Relaxed structures: C8H8BrNO2

Shear strain was applied to C8H8BrNO2 between [100] and [010]. The strain is the decrease of the right angle between them, in hundredths of a radian. Only the atoms relaxed in the strained cells.

C8H8BrNO2 (P21), relaxed in r2SCAN+D3(BJ):
{"group": "P2_1", "cell": {"a": 3.853, "b": 9.103, "c": 11.827, "beta": 97.63}, "sites": [["Br", "2a", 0.4255, 0.5401, 0.9405], ["C", "2a", 0.0034, 0.198, 0.8161], ["C", "2a", 0.0945, 0.4798, 0.29], ["C", "2a", 0.2283, 0.3295, 0.2935], ["C", "2a", 0.2551, 0.2461, 0.3957], ["C", "2a", 0.327, 0.2661, 0.1942], ["C", "2a", 0.3941, 0.103, 0.394], ["C", "2a", 0.4526, 0.1248, 0.1956], ["C", "2a", 0.4916, 0.0431, 0.2963], ["H", "2a", 0.0191, 0.3911, 0.4899], ["H", "2a", 0.0608, 0.7394, 0.1032], ["H", "2a", 0.1218, 0.2233, 0.5545], ["H", "2a", 0.1222, 0.7643, 0.2545], ["H", "2a", 0.2856, 0.198, 0.816], ["H", "2a", 0.2984, 0.3295, 0.1163], ["H", "2a", 0.4, 0.4334, 0.7016], ["H", "2a", 0.4296, 0.0404, 0.4724], ["N", "2a", 0.166, 0.2991, 0.4955], ["O", "2a", 0.0358, 0.0397, 0.6327], ["O", "2a", 0.128, 0.5503, 0.1925]]}

C8H8BrNO2 (P21), +2.25% shear strain between [100] and [010], relaxed in r2SCAN+D3(BJ):
40
Lattice="3.8512 0.0431 -0.0013 0.1027 9.0836 0 -1.5552 -0.0174 11.7338" pbc="T T T"
Br 2.18 0.371 0.712
H 0.157 6.726 1.201
H 1.052 3.013 1.38
H 2.543 6.402 2.144
C 3.631 6.4 2.148
C 1.48 1.137 2.302
C 1.015 2.429 2.287
O 0.271 5.013 2.263
H 0.151 6.966 2.973
C 0.466 3.003 3.446
C -0.032 4.374 3.401
C 1.437 0.383 3.474
H 1.935 8.461 3.5
O 3.185 4.964 4.296
C 0.895 0.926 4.616
C 0.377 2.236 4.638
H 2.739 6.606 5.217
H 0.88 0.348 5.53
H -0.673 3.567 5.738
N -0.133 2.718 5.803
N 2.483 7.291 5.917
H 3.034 8.132 5.982
H 1.414 4.942 6.181
H -0.411 2.03 6.491
C 1.445 5.504 7.105
C 1.991 6.803 7.087
O -0.882 0.346 7.418
H 0.504 3.958 8.225
C 0.926 4.953 8.253
C 1.952 7.555 8.291
C 2.474 8.92 8.334
H 2.246 2.418 8.778
C 0.937 5.689 9.438
O 2.127 0.466 9.493
C 1.426 6.973 9.458
C -1.22 1.764 9.596
H -0.132 1.757 9.574
H 1.426 7.544 10.374
H 2.277 2.18 10.55
Br 0.266 4.909 11.035

C8H8BrNO2 (P21), +4.5% shear strain between [100] and [010], relaxed in r2SCAN+D3(BJ):
40
Lattice="3.8512 0.0863 -0.0013 0.2053 9.0836 -0.0001 -1.5552 -0.0347 11.7338" pbc="T T T"
Br 2.226 0.383 0.718
H 0.247 6.733 1.203
H 1.12 3.029 1.391
C -0.138 6.37 2.15
H 2.626 6.467 2.139
C 1.511 1.143 2.305
C 1.062 2.439 2.293
O 0.344 5.023 2.27
H 0.233 6.982 2.972
C 0.501 3.01 3.448
C 0.017 4.384 3.401
C 1.439 0.379 3.47
H 2.025 8.451 3.493
O 3.223 5.019 4.287
C 0.886 0.92 4.607
C 0.385 2.236 4.633
H 2.786 6.641 5.208
H 0.846 0.334 5.515
H -0.658 3.574 5.732
N -0.133 2.717 5.795
N 2.54 7.321 5.915
H 3.091 8.163 5.98
H 1.449 4.982 6.172
H -0.422 2.029 6.478
C 1.499 5.535 7.101
C 2.056 6.83 7.086
O -0.909 0.326 7.412
H 0.559 3.989 8.222
C 0.991 4.98 8.252
C 2.038 7.575 8.295
C 2.569 8.937 8.337
H 2.266 2.429 8.795
C 1.025 5.708 9.442
O 2.151 0.475 9.506
C 1.523 6.989 9.464
C -1.19 1.729 9.606
H -0.103 1.719 9.569
H 1.537 7.553 10.384
H 2.32 2.186 10.566
Br 0.365 4.918 11.039

C8H8BrNO2 (P21), +6.75% shear strain between [100] and [010], relaxed in r2SCAN+D3(BJ):
40
Lattice="3.8512 0.1294 -0.0013 0.308 9.0836 -0.0001 -1.5552 -0.0521 11.7338" pbc="T T T"
Br 2.268 0.407 0.716
H 0.357 6.751 1.22
H 1.182 3.049 1.401
H 2.718 6.533 2.127
C -0.046 6.388 2.159
C 1.542 1.151 2.304
C 1.106 2.451 2.297
O 0.426 5.041 2.286
H 0.313 6.996 2.99
C 0.534 3.017 3.448
C 0.063 4.396 3.401
C 1.443 0.378 3.461
H 2.119 8.446 3.48
O 3.249 5.069 4.276
C 0.878 0.915 4.594
C 0.393 2.237 4.625
H 2.826 6.668 5.2
H 0.816 0.32 5.495
H 3.195 3.702 5.721
N -0.135 2.713 5.785
N 2.591 7.347 5.913
H 3.15 8.184 5.976
H 1.472 5.021 6.17
H -0.434 2.023 6.461
C 1.546 5.565 7.103
C 2.119 6.854 7.087
O -0.929 0.3 7.403
H 0.607 4.022 8.228
C 1.053 5.007 8.258
C 2.128 7.592 8.301
C 2.669 8.951 8.338
H 2.285 2.437 8.798
O 2.178 0.484 9.516
C 1.117 5.726 9.452
C 1.628 7.002 9.474
C -1.165 1.695 9.607
H -0.078 1.683 9.559
H 1.663 7.559 10.398
H 2.355 2.197 10.569
Br 0.473 4.932 11.055
